LaPdAuSn2 (P21/m)

The starting structure is a calculated one from the Open Quantum Materials Database.

Our DFT code relaxed the cell in r2SCAN, with our DFT code's soft PAW datasets, plane waves to 500 eV, Gaussian smearing of 0.1 eV. That geometry also served for the hybrid HISS+SOC (our DFT code). A copy was also relaxed with PBEsol (our DFT code) and the machine-learned potential PET-OMat-S.

Computing times, on virtual CPUs of a shared AMD EPYC server
Method | k-points | One run
r2SCAN (our DFT code) | 6×6×3 | 91 s on 2 CPUs
r2SCAN (GPAW) | 6×6×3 | not given
PBEsol (our DFT code) | 6×6×3 | 2.4 min on 1 CPU
r2SCAN+D3(BJ)-ATM (our DFT code) | 6×6×3 | 48 s on 1 CPU
HSE06 (our DFT code) | 6×6×3 | 2.9 min on 6 CPUs
HISS+SOC (our DFT code) | 6×6×3 | 11 min on 16 CPUs
PET-OMat-S | n/a | under 1 s on 1 CPU
One run is the wall time to compute the 10-atom cell from scratch, at fixed geometry with those k-points, plus any analysis of its bands, orbitals and charges, which differs between methods.

HISS+SOC tends to make a metal's bands too wide and its moments too large, so a GGA is often nearer to measurement. HISS is a doubly range-separated hybrid on PBE, with exact exchange only at middle range. The density of states is a broadened average over interpolated bands, and can be 20% or more from the value at the Fermi level itself.

The crystal is monoclinic, P21/m (No. 11), with a = 4.683 Å, b = 4.663 Å, c = 10.738 Å, β = 90.8°. Its sites are Pd 2e (0.748, 1/4, 0.3794); Sn 2e (0.719, 1/4, 0.1378), 2e (0.251, 1/4, 0.4996); La 2e (0.240, 3/4, 0.2457); Au 2e (0.216, 1/4, 0.9993).

At 0 K, PBEsol finds no imaginary vibration at the zone centre.

Property | r2SCAN | PBEsol | HISS+SOC | PET-OMat-S
Formation energy (eV/atom) | −0.795 | −0.784 | n/a | −0.756
Volume per atom (Å³) | 23.45 | 22.83 | n/a | 23.98
Bulk modulus (GPa) | n/a | 99 | n/a | 82
Density of states at E_F (states/eV per atom) | 0.40 | 0.43 | 0.33 | n/a
Shear modulus (GPa) | n/a | 27 | n/a | 20
Debye temperature from elasticity (K) | n/a | 195 | n/a | 168
Highest phonon at Γ (cm⁻¹) | n/a | 211 | n/a | 197

It has no band gap in r2SCAN. It has none in HSE06 or HISS+SOC either.